Trigonal Nb3V3Fe5Zn from first principles

The starting structure is that of Zr3Fe8Al (R3m), with the Fe on one of its sites replaced by V, Al replaced by Zn, and Zr replaced by Nb.

Method
VASP relaxed the atoms and the lattice in PBE, with PBE PAW potentials (V_pv, Fe_pv, Zn, Nb_pv), a 520 eV cutoff, Gaussian smearing of 0.1 eV and 7×7×7 k-points along the computed cell's own vectors. The spins are collinear and spin–orbit coupling is left out, so no moment has an orbital part. An atom's moment is the part within a sphere round it, so the atoms' moments needn't add up to the cell's. In a test, such moments on V to Ni lay typically 0.2 to 0.4 μB from measured ordered moments. In a test, a search of spin orders like the one below ended with antiparallel spins for three in four known antiferromagnets, and with parallel ones for seven in eight ferromagnets.

Computing times, on virtual CPUs of a shared server
Method | k-points | Work | Runs | Total CPU time
PBE (VASP) | 7×7×7 | 1 cell of 12 atoms, relaxed | 7 | 39 h
A total includes any relaxation, mostly from another method's geometry, and further runs for band edges, spin states, other properties or references, whose cells and meshes can differ.

The PBE formation energy is against the pure elements, each relaxed by the same method, and has no fitted corrections. In a test on known compounds, such values lay typically 0.05 eV per atom from measured enthalpies, and over 0.18 in one case of ten. It doesn't show whether the crystal is stable against other compounds.

Structure
The crystal is trigonal (R3m). Its 12-atom cell in POSCAR format:
Nb3V3Fe5Zn
1.0
-4.847 0 0
2.4235 -4.1977 0
2.4235 1.3992 8.0823
V Fe Zn Nb
3 5 1 3
Direct
0.3747 0.4373 0.812
0.3747 0.9374 0.812
0.8745 0.4373 0.812
0.3768 0.9369 0.3137
0.3768 0.4399 0.3137
0.3694 0.1847 0.5541
0.3806 0.6903 0.0709
0.8738 0.9369 0.3137
0.748 0.874 0.6219
0.7529 0.3764 0.1293
0.0039 0.0019 0.0058
0.9939 0.497 0.4909

Spin moments in μB, in the same order of atoms:
PBE: −0.07 −0.07 −0.07 1.78 1.78 1.43 1.23 1.78 −0.02 −0.18 −0.09 −0.45

Results
Net spin moment of the 12-atom cell: PBE gives 6.83 μB
Formation energy: PBE gives −0.076 eV/atom
Volume: PBE gives 13.70 Å³ per atom

In PBE the state given has antiparallel spins that don't cancel, and no gap or one of under 0.1 eV. Its spins started with sizes of 2.5 μB on V and 3 μB on Fe. The crystal was first relaxed from a start with parallel spins, and two other patterns of signs were then tried at that geometry. The first state is the one given. The nearest other had antiparallel spins that cancel, and lay 2 meV per atom of Fe above it. So small a difference leaves the true order open. The relaxation kept the symmetry of the atoms and their starting spins. Any distortions of under 0.02 Å were then averaged out.